Crystal record: Y4Au2ZnGa (R-3m)

This crystal was modelled from Y4Cu2ZnGa (R-3m) by replacing Cu by Au.

Method
r2SCAN: meta-GGA DFT, gave the structure
HSE06: hybrid DFT, relaxed for itself
PBEsol: plane-wave DFT, relaxed for itself

Computing times, on virtual CPUs of a shared AMD EPYC server
Method | k-points | One run
r2SCAN | 10×10×10 | 2 min on 1 CPU
PBEsol | 10×10×10 | 85 s on 1 CPU
r2SCAN+rVV10 | 10×10×10 | 61 s on 2 CPUs
HSE06 | 8×8×8 | 46 s on 16 CPUs
HSEsol | 8×8×8 | 51 s on 12 CPUs
One run is the wall time to compute the 8-atom cell from scratch, at fixed geometry with those k-points, plus any analysis of its bands, orbitals and charges, which differs between methods.

HSE06 tends to make a metal's bands too wide and its moments too large, so a GGA is often nearer to measurement. The density of states is a broadened average over interpolated bands, and can be 20% or more from the value at the Fermi level itself.

Structure
data_Y4Au2ZnGa
_symmetry_space_group_name_H-M 'R-3m'
_symmetry_Int_Tables_number 166
_cell_length_a 5.06
_cell_length_b 5.06
_cell_length_c 24.979
_cell_angle_alpha 90
_cell_angle_beta 90
_cell_angle_gamma 120
loop_
_atom_site_label
_atom_site_fract_x
_atom_site_fract_y
_atom_site_fract_z
Au1 0 0 0.2549
Zn1 0 0 0
Ga1 0 0 0.5
Y1 0 0 0.1253
Y2 0 0 0.3755

Stability
At 0 K, PBEsol finds no imaginary vibration at the zone centre, though the machine-learned potential PET-OMat-S finds a vibration that is very soft or unstable.

Properties
Property | Method and value
Formation energy (eV/atom) | r2SCAN gives −0.725, HSE06 gives −0.711, PBEsol gives −0.664
Volume per atom (Å³) | r2SCAN gives 23.08, HSE06 gives 23.31, PBEsol gives 22.36
Bulk modulus (GPa) | r2SCAN gives 79, PBEsol gives 82
Density of states at E_F (states/eV per atom) | r2SCAN gives 0.62, HSE06 gives 0.50, PBEsol gives 0.82
Shear modulus (GPa) | r2SCAN gives 29, PBEsol gives 29
Debye temperature from elasticity (K) | r2SCAN gives 224, PBEsol gives 223

It has no band gap in r2SCAN. It has none in HSE06 or HSEsol either.